Relaxed structures: MnMoP2

One point defect at a time was put into MnMoP2: P vacancy; Mn-on-P antisite; Mo vacancy. The perfect cell has 32 atoms. Its lattice was held, and the atoms relaxed.

A neutral P vacancy in MnMoP2 (P63/mmc), 32-atom cell, spin-polarized, relaxed in PBEsol:
{"group": "P3m1", "cell": {"a": 6.407, "c": 11.77}, "sites": [["Mn", "1b", "1/3", "2/3", 0.5001], ["Mn", "1b", "1/3", "2/3", 0.9996], ["Mn", "3d", 0.3106, 0.1553, 0.4999], ["Mn", "3d", 0.3486, 0.1743, 0.9976], ["Mo", "1b", "1/3", "2/3", 0.252], ["Mo", "1b", "1/3", "2/3", 0.7511], ["Mo", "3d", 0.3358, 0.1679, 0.7486], ["Mo", "3d", 0.3424, 0.1712, 0.2518], ["P", "1a", 0, 0, 0.3727], ["P", "1c", "2/3", "1/3", 0.6057], ["P", "1c", "2/3", "1/3", 0.8848], ["P", "3d", 0.1629, 0.3257, 0.8874], ["P", "3d", 0.1675, 0.3349, 0.6168], ["P", "3d", 0.5001, 0.0002, 0.1165], ["P", "3d", 0.5026, 0.0051, 0.3877]]}

A neutral P vacancy in MnMoP2 (P63/mmc), 32-atom cell, spin-polarized, relaxed in r2SCAN (doubtful):
{"group": "P3m1", "cell": {"a": 6.514, "c": 12.037}, "sites": [["Mn", "1b", "1/3", "2/3", 0.4993], ["Mn", "1b", "1/3", "2/3", 0.9996], ["Mn", "3d", 0.316, 0.158, 0.0027], ["Mn", "3d", 0.3303, 0.1651, 0.5001], ["Mo", "1b", "1/3", "2/3", 0.2516], ["Mo", "1b", "1/3", "2/3", 0.7494], ["Mo", "3d", 0.3319, 0.1659, 0.7518], ["Mo", "3d", 0.3413, 0.1707, 0.2496], ["P", "1a", 0, 0, 0.3689], ["P", "1c", "2/3", "1/3", 0.6198], ["P", "1c", "2/3", "1/3", 0.8804], ["P", "3d", 0.007, 0.5035, 0.1192], ["P", "3d", "1/6", "1/3", 0.6193], ["P", "3d", 0.1684, 0.3368, 0.8807], ["P", "3d", 0.502, 0.0041, 0.382]]}

A neutral Mn-on-P antisite in MnMoP2 (P63/mmc), 32-atom cell, spin-polarized, relaxed in PBEsol:
{"group": "P3m1", "cell": {"a": 6.407, "c": 11.77}, "sites": [["Mn", "1a", 0, 0, 0.071], ["Mn", "1b", "1/3", "2/3", 0.0005], ["Mn", "1b", "1/3", "2/3", 0.4995], ["Mn", "3d", 0.3072, 0.1536, 0.5013], ["Mn", "3d", 0.374, 0.187, 0.9993], ["Mo", "1b", "1/3", "2/3", 0.2517], ["Mo", "1b", "1/3", "2/3", 0.7535], ["Mo", "3d", 0.3301, 0.1651, 0.7498], ["Mo", "3d", 0.3384, 0.1692, 0.2515], ["P", "1a", 0, 0, 0.3761], ["P", "1c", "2/3", "1/3", 0.6059], ["P", "1c", "2/3", "1/3", 0.8731], ["P", "3d", 0.0002, 0.5001, 0.1184], ["P", "3d", 0.16, 0.32, 0.8949], ["P", "3d", 0.1691, 0.3381, 0.6186], ["P", "3d", 0.5028, 0.0057, 0.3891]]}

A neutral Mn-on-P antisite in MnMoP2 (P63/mmc), 32-atom cell, spin-polarized, relaxed in r2SCAN (doubtful):
{"group": "P3m1", "cell": {"a": 6.514, "c": 12.037}, "sites": [["Mn", "1a", 0, 0, 0.1177], ["Mn", "1b", "1/3", "2/3", 0.0012], ["Mn", "1b", "1/3", "2/3", 0.5016], ["Mn", "3d", 0.3264, 0.1632, 0.5002], ["Mn", "3d", 0.3602, 0.1801, 0.993], ["Mo", "1b", "1/3", "2/3", 0.2486], ["Mo", "1b", "1/3", "2/3", 0.7525], ["Mo", "3d", 0.3288, 0.1644, 0.7491], ["Mo", "3d", 0.352, 0.176, 0.2546], ["P", "1a", 0, 0, 0.3712], ["P", "1c", "2/3", "1/3", 0.6184], ["P", "1c", "2/3", "1/3", 0.8731], ["P", "3d", 0.0043, 0.5022, 0.3854], ["P", "3d", 0.164, 0.328, 0.8845], ["P", "3d", 0.1679, 0.3358, 0.6204], ["P", "3d", 0.5031, 0.0062, 0.1179]]}

A neutral Mo vacancy in MnMoP2 (P63/mmc), 32-atom cell, spin-polarized, relaxed in PBEsol:
{"group": "C2", "cell": {"a": 6.407, "b": 11.097, "c": 11.77, "beta": 90.0}, "sites": [["Mn", "4c", 0.022, 0.0067, 0.7528], ["Mn", "4c", 0.0322, 0.4919, 0.2484], ["Mn", "4c", 0.225, 0.2381, 0.7524], ["Mn", "4c", 0.2357, 0.2578, 0.2485], ["Mo", "2a", 0, 0.4994, 0], ["Mo", "2b", 0, 0.4995, 0.5], ["Mo", "2b", 0, 0.9971, 0.5], ["Mo", "4c", 0.245, 0.7497, 0.5015], ["Mo", "4c", 0.2454, 0.7499, 0.0008], ["P", "4c", 0.0006, 0.6653, 0.8646], ["P", "4c", 0.0018, 0.3321, 0.6329], ["P", "4c", 0.0067, 0.8322, 0.3575], ["P", "4c", 0.0097, 0.1573, 0.1248], ["P", "4c", 0.2298, 0.9199, 0.8774], ["P", "4c", 0.2457, 0.5812, 0.6438], ["P", "4c", 0.2485, 0.9189, 0.1448], ["P", "4c", 0.2492, 0.0835, 0.629]]}
